Relaxed structures: W2Mo2S5Se3

The amount of Sb in W2Mo2S5Se3 was varied, by putting it in place of one Se atom (site 2 of 3) in cells of 36 and 24 atoms. In each cell the atoms and the lattice relaxed.

Sb substituting for Se (site 2 of 3) in W2Mo2S5Se3 (P3m1), 11.1% Sb, relaxed in r2SCAN+D3(BJ) (VASP):
{"group": "P31m", "cell": {"a": 5.568, "c": 25.502}, "sites": [["Mo", "1a", 0, 0, 0.3679], ["Mo", "2b", "1/3", "2/3", 0.3679], ["Mo", "3c", 0, "1/3", 0.1276], ["S", "1a", 0, 0, 0.0673], ["S", "1a", 0, 0, 0.1879], ["S", "2b", "1/3", "2/3", 0.0672], ["S", "2b", "1/3", "2/3", 0.1879], ["S", "3c", 0, 0.3327, 0.9478], ["S", "3c", 0, 0.3332, 0.4283], ["S", "3c", 0, 0.3334, 0.3075], ["Sb", "1a", 0, 0, 0.6982], ["Se", "1a", 0, 0, 0.5515], ["Se", "2b", "1/3", "2/3", 0.5505], ["Se", "2b", "1/3", "2/3", 0.6845], ["Se", "3c", 0, 0.3348, 0.8207], ["W", "1a", 0, 0, 0.8874], ["W", "2b", "1/3", "2/3", 0.8879], ["W", "3c", 0, 0.3335, 0.6174]]}

Sb substituting for Se (site 2 of 3) in W2Mo2S5Se3 (P3m1), 11.1% Sb, relaxed in PBE+D3(BJ) (VASP):
{"group": "P31m", "cell": {"a": 5.53, "c": 24.946}, "sites": [["Mo", "1a", 0, 0, 0.3682], ["Mo", "2b", "1/3", "2/3", 0.3682], ["Mo", "3c", 0, 0.3333, 0.1275], ["S", "1a", 0, 0, 0.0653], ["S", "1a", 0, 0, 0.1896], ["S", "2b", "1/3", "2/3", 0.0653], ["S", "2b", "1/3", "2/3", 0.1896], ["S", "3c", 0, 0.3324, 0.9492], ["S", "3c", 0, 0.3332, 0.4304], ["S", "3c", 0, 0.3334, 0.306], ["Sb", "1a", 0, 0, 0.7015], ["Se", "1a", 0, 0, 0.5495], ["Se", "2b", "1/3", "2/3", 0.5486], ["Se", "2b", "1/3", "2/3", 0.6877], ["Se", "3c", 0, 0.3353, 0.8177], ["W", "1a", 0, 0, 0.8867], ["W", "2b", "1/3", "2/3", 0.8875], ["W", "3c", 0, 0.334, 0.6178]]}

Sb substituting for Se (site 2 of 3) in W2Mo2S5Se3 (P3m1), 16.7% Sb, spin-polarized, relaxed in r2SCAN+D3(BJ) (VASP):
24
Lattice="-1.6047 -2.7794 0 -1.6047 2.7794 0 0 0 -51.1781" pbc="T T T"
S -1.605 0.926 -49.284
Mo 0 0 -47.742
S -1.605 0.926 -46.202
S 0 0 -43.146
Mo -1.605 0.926 -41.605
S 0 0 -40.064
Se -1.605 0.926 -36.94
W 0 0 -35.241
Se -1.605 0.926 -33.542
Se 0 0 -30.326
W -1.605 0.926 -28.618
S 0 0 -27.082
S -1.605 0.926 -24.033
Mo 0 0 -22.492
S -1.605 0.926 -20.952
S 0 0 -17.907
Mo -1.605 0.926 -16.366
S 0 0 -14.824
Se -1.605 0.926 -11.679
W 0 0 -9.994
Sb -1.605 0.926 -7.822
Se 0 0 -4.411
W -1.605 0.926 -2.701
S 0 0 -1.165

Sb substituting for Se (site 2 of 3) in W2Mo2S5Se3 (P3m1), 16.7% Sb, spin-polarized, relaxed in PBE+D3(BJ) (VASP):
24
Lattice="-1.5952 -2.7629 0 -1.5952 2.7629 0 0 0 -50.0331" pbc="T T T"
S -1.595 0.921 -48.239
Mo 0 0 -46.687
S -1.595 0.921 -45.136
S 0 0 -42.228
Mo -1.595 0.921 -40.676
S 0 0 -39.125
Se -1.595 0.921 -36.177
W 0 0 -34.455
Se -1.595 0.921 -32.734
Se 0 0 -29.715
W -1.595 0.921 -27.984
S 0 0 -26.434
S -1.595 0.921 -23.536
Mo 0 0 -21.984
S -1.595 0.921 -20.434
S 0 0 -17.531
Mo -1.595 0.921 -15.979
S 0 0 -14.427
Se -1.595 0.921 -11.441
W 0 0 -9.74
Sb -1.595 0.921 -7.552
Se 0 0 -4.4
W -1.595 0.921 -2.666
S 0 0 -1.116
